Relaxed structures: PdAuSn2

Films of PdAuSn2 with (10-10) faces were cut to different thicknesses. Each has the bulk's composition, and bare surfaces. The in-plane lattice was held at the bulk's, and all atoms relaxed.

The (10-10) surface of PdAuSn2 (P-3m1), 3.7 Å film, relaxed in PBE (VASP):
4
Lattice="4.2353 0 0 0 5.6745 0 0 0 15.4417" pbc="T T F"
Sn 0 1.338 6.732
Pd 2.118 0 7.721
Au 2.118 2.837 7.721
Sn 0 4.337 8.71

The (10-10) surface of PdAuSn2 (P-3m1), 7.3 Å film, relaxed in PBE (VASP):
8
Lattice="4.2353 0 0 0 5.6745 0 0 0 19.1043" pbc="T T F"
Sn 0 1.427 6.731
Pd 2.118 0.091 7.774
Au 2.118 2.902 7.865
Sn 0 4.429 8.813
Sn 2.118 1.246 10.292
Au 0 2.772 11.239
Pd 0 5.583 11.331
Sn 2.118 4.248 12.373

The (10-10) surface of PdAuSn2 (P-3m1), 11.0 Å film, relaxed in PBE (VASP):
12
Lattice="4.2353 0 0 0 5.6745 0 0 0 22.7668" pbc="T T F"
Sn 0 1.413 6.626
Pd 2.118 0.072 7.752
Au 2.118 2.916 7.792
Sn 0 4.395 8.897
Sn 2.118 1.318 10.181
Pd 0 0 11.383
Au 0 2.837 11.383
Sn 2.118 4.356 12.586
Sn 0 1.28 13.87
Au 2.118 2.758 14.975
Pd 2.118 5.603 15.015
Sn 0 4.261 16.141

The (10-10) surface of PdAuSn2 (P-3m1), 14.7 Å film, relaxed in PBE (VASP):
16
Lattice="4.2353 0 0 0 5.6745 0 0 0 26.4294" pbc="T T F"
Sn 0 1.336 6.598
Pd 2.118 0.028 7.748
Au 2.118 2.855 7.757
Sn 0 4.345 8.863
Sn 2.118 1.264 10.186
Au 0 2.837 11.325
Pd 0 5.63 11.415
Sn 2.118 4.304 12.65
Sn 0 1.371 13.779
Pd 2.118 0.044 15.014
Au 2.118 2.838 15.105
Sn 0 4.411 16.244
Sn 2.118 1.33 17.567
Au 0 2.819 18.672
Pd 0 5.647 18.681
Sn 2.118 4.338 19.832
